Relaxed structures: Mo3Ag

In Mo3Ag, every Ag atom was replaced by Al, Cu or Rh. Each began in the structure of Mo3Ag, and the atoms and the lattice relaxed within its symmetry.

Mo3Ag (Immm), relaxed in PBEsol (our DFT code):
{"group": "Immm", "cell": {"a": 3.327, "b": 4.381, "c": 8.593}, "sites": [["Ag", "2b", 0, 0.5, 0.5], ["Mo", "2d", 0, 0.5, 0], ["Mo", "4i", 0, 0, 0.2673]]}

Mo3Ag (Immm), relaxed in SG4 (VASP):
{"group": "Immm", "cell": {"a": 3.322, "b": 4.384, "c": 8.612}, "sites": [["Ag", "2b", 0, 0.5, 0.5], ["Mo", "2d", 0, 0.5, 0], ["Mo", "4i", 0, 0, 0.2668]]}

Mo3Ag (Immm), relaxed in LDA (VASP):
{"group": "Immm", "cell": {"a": 3.331, "b": 4.344, "c": 8.493}, "sites": [["Ag", "2b", 0, 0.5, 0.5], ["Mo", "2d", 0, 0.5, 0], ["Mo", "4i", 0, 0, 0.2673]]}

Mo3Ag (Immm), relaxed in r2SCAN+SOC (our DFT code):
{"group": "Immm", "cell": {"a": 3.317, "b": 4.428, "c": 8.712}, "sites": [["Ag", "2b", 0, 0.5, 0.5], ["Mo", "2d", 0, 0.5, 0], ["Mo", "4i", 0, 0, 0.2673]]}

Mo3Ag (Immm), relaxed in HSE06 (our DFT code):
{"group": "Immm", "cell": {"a": 3.281, "b": 4.432, "c": 8.702}, "sites": [["Ag", "2b", 0, 0.5, 0.5], ["Mo", "2d", 0, 0.5, 0], ["Mo", "4i", 0, 0, 0.2676]]}

Mo3Ag (Immm), relaxed in optB88-vdW (SIESTA):
{"group": "Immm", "cell": {"a": 3.325, "b": 4.461, "c": 8.812}, "sites": [["Ag", "2b", 0, 0.5, 0.5], ["Mo", "2d", 0, 0.5, 0], ["Mo", "4i", 0, 0, 0.268]]}

Mo3Al (Immm), relaxed in SG4 (VASP):
{"group": "Immm", "cell": {"a": 3.155, "b": 4.381, "c": 8.763}, "sites": [["Al", "2b", 0, 0.5, 0.5], ["Mo", "2d", 0, 0.5, 0], ["Mo", "4i", 0, 0, 0.2607]]}

Mo3Al (Immm), relaxed in r2SCAN+SOC (our DFT code):
{"group": "Immm", "cell": {"a": 3.174, "b": 4.408, "c": 8.787}, "sites": [["Al", "2b", 0, 0.5, 0.5], ["Mo", "2d", 0, 0.5, 0], ["Mo", "4i", 0, 0, 0.2607]]}

Mo3Al (Immm), relaxed in HSE06 (our DFT code):
{"group": "Immm", "cell": {"a": 3.161, "b": 4.396, "c": 8.731}, "sites": [["Al", "2b", 0, 0.5, 0.5], ["Mo", "2d", 0, 0.5, 0], ["Mo", "4i", 0, 0, 0.2614]]}

Mo3Al (Immm), relaxed in optB88-vdW (SIESTA):
{"group": "Immm", "cell": {"a": 3.196, "b": 4.427, "c": 8.876}, "sites": [["Al", "2b", 0, 0.5, 0.5], ["Mo", "2d", 0, 0.5, 0], ["Mo", "4i", 0, 0, 0.2613]]}

Mo3Cu (Immm), relaxed in PBEsol (our DFT code):
{"group": "Immm", "cell": {"a": 3.264, "b": 4.24, "c": 8.404}, "sites": [["Cu", "2b", 0, 0.5, 0.5], ["Mo", "2d", 0, 0.5, 0], ["Mo", "4i", 0, 0, 0.2609]]}

Mo3Cu (Immm), relaxed in SG4 (VASP):
{"group": "Immm", "cell": {"a": 3.261, "b": 4.248, "c": 8.425}, "sites": [["Cu", "2b", 0, 0.5, 0.5], ["Mo", "2d", 0, 0.5, 0], ["Mo", "4i", 0, 0, 0.2605]]}

Mo3Cu (Immm), relaxed in LDA (VASP):
{"group": "Immm", "cell": {"a": 3.251, "b": 4.209, "c": 8.351}, "sites": [["Cu", "2b", 0, 0.5, 0.5], ["Mo", "2d", 0, 0.5, 0], ["Mo", "4i", 0, 0, 0.261]]}

Mo3Cu (Immm), relaxed in r2SCAN+SOC (our DFT code):
{"group": "Immm", "cell": {"a": 3.271, "b": 4.276, "c": 8.475}, "sites": [["Cu", "2b", 0, 0.5, 0.5], ["Mo", "2d", 0, 0.5, 0], ["Mo", "4i", 0, 0, 0.2607]]}

Mo3Cu (Immm), relaxed in HSE06 (our DFT code):
{"group": "Immm", "cell": {"a": 3.23, "b": 4.279, "c": 8.513}, "sites": [["Cu", "2b", 0, 0.5, 0.5], ["Mo", "2d", 0, 0.5, 0], ["Mo", "4i", 0, 0, 0.2621]]}

Mo3Cu (Immm), relaxed in optB88-vdW (SIESTA):
{"group": "Immm", "cell": {"a": 3.292, "b": 4.293, "c": 8.543}, "sites": [["Cu", "2b", 0, 0.5, 0.5], ["Mo", "2d", 0, 0.5, 0], ["Mo", "4i", 0, 0, 0.2611]]}

Mo3Rh (Immm), unstable to distortion according to a learned potential, relaxed in PBEsol (our DFT code):
{"group": "Immm", "cell": {"a": 3.28, "b": 4.317, "c": 8.456}, "sites": [["Mo", "2d", 0, 0.5, 0], ["Mo", "4i", 0, 0, 0.263], ["Rh", "2b", 0, 0.5, 0.5]]}

Mo3Rh (Immm), unstable to distortion according to a learned potential, relaxed in SG4 (VASP):
{"group": "Immm", "cell": {"a": 3.279, "b": 4.321, "c": 8.469}, "sites": [["Mo", "2d", 0, 0.5, 0], ["Mo", "4i", 0, 0, 0.2626], ["Rh", "2b", 0, 0.5, 0.5]]}

Mo3Rh (Immm), unstable to distortion according to a learned potential, relaxed in LDA (VASP):
{"group": "Immm", "cell": {"a": 3.28, "b": 4.282, "c": 8.39}, "sites": [["Mo", "2d", 0, 0.5, 0], ["Mo", "4i", 0, 0, 0.2631], ["Rh", "2b", 0, 0.5, 0.5]]}

Mo3Rh (Immm), unstable to distortion according to a learned potential, relaxed in r2SCAN+SOC (our DFT code):
{"group": "Immm", "cell": {"a": 3.255, "b": 4.375, "c": 8.565}, "sites": [["Mo", "2d", 0, 0.5, 0], ["Mo", "4i", 0, 0, 0.2631], ["Rh", "2b", 0, 0.5, 0.5]]}

Mo3Rh (Immm), unstable to distortion according to a learned potential, relaxed in HSE06 (our DFT code):
{"group": "Immm", "cell": {"a": 3.226, "b": 4.357, "c": 8.54}, "sites": [["Mo", "2d", 0, 0.5, 0], ["Mo", "4i", 0, 0, 0.2636], ["Rh", "2b", 0, 0.5, 0.5]]}

Mo3Rh (Immm), unstable to distortion according to a learned potential, relaxed in optB88-vdW (SIESTA):
{"group": "Immm", "cell": {"a": 3.303, "b": 4.387, "c": 8.596}, "sites": [["Mo", "2d", 0, 0.5, 0], ["Mo", "4i", 0, 0, 0.2631], ["Rh", "2b", 0, 0.5, 0.5]]}

Mo3Cu (Immm), held on the lattice of Mo3Ag, relaxed in r2SCAN (our DFT code):
{"group": "Immm", "cell": {"a": 3.316, "b": 4.43, "c": 8.715}, "sites": [["Cu", "2b", 0, 0.5, 0.5], ["Mo", "2d", 0, 0.5, 0], ["Mo", "4i", 0, 0, 0.2626]]}

Mo3Cu (Immm), held on the lattice of Mo3Ag, relaxed in PBEsol (our DFT code):
{"group": "Immm", "cell": {"a": 3.327, "b": 4.381, "c": 8.594}, "sites": [["Cu", "2b", 0, 0.5, 0.5], ["Mo", "2d", 0, 0.5, 0], ["Mo", "4i", 0, 0, 0.2626]]}

Mo3Cu (Immm), held on the lattice of Mo3Ag, relaxed in SG4 (VASP):
{"group": "Immm", "cell": {"a": 3.322, "b": 4.384, "c": 8.612}, "sites": [["Cu", "2b", 0, 0.5, 0.5], ["Mo", "2d", 0, 0.5, 0], ["Mo", "4i", 0, 0, 0.2622]]}

Mo3Cu (Immm), held on the lattice of Mo3Ag, relaxed in LDA (VASP):
{"group": "Immm", "cell": {"a": 3.331, "b": 4.344, "c": 8.494}, "sites": [["Cu", "2b", 0, 0.5, 0.5], ["Mo", "2d", 0, 0.5, 0], ["Mo", "4i", 0, 0, 0.2628]]}

Mo3Cu (Immm), held on the lattice of Mo3Ag, relaxed in r2SCAN+SOC (our DFT code):
{"group": "Immm", "cell": {"a": 3.317, "b": 4.428, "c": 8.713}, "sites": [["Cu", "2b", 0, 0.5, 0.5], ["Mo", "2d", 0, 0.5, 0], ["Mo", "4i", 0, 0, 0.2624]]}

Mo3Cu (Immm), held on the lattice of Mo3Ag, relaxed in HSE06 (our DFT code):
{"group": "Immm", "cell": {"a": 3.281, "b": 4.432, "c": 8.703}, "sites": [["Cu", "2b", 0, 0.5, 0.5], ["Mo", "2d", 0, 0.5, 0], ["Mo", "4i", 0, 0, 0.2636]]}

Mo3Cu (Immm), held on the lattice of Mo3Ag, relaxed in optB88-vdW (SIESTA):
{"group": "Immm", "cell": {"a": 3.326, "b": 4.461, "c": 8.81}, "sites": [["Cu", "2b", 0, 0.5, 0.5], ["Mo", "2d", 0, 0.5, 0], ["Mo", "4i", 0, 0, 0.2635]]}
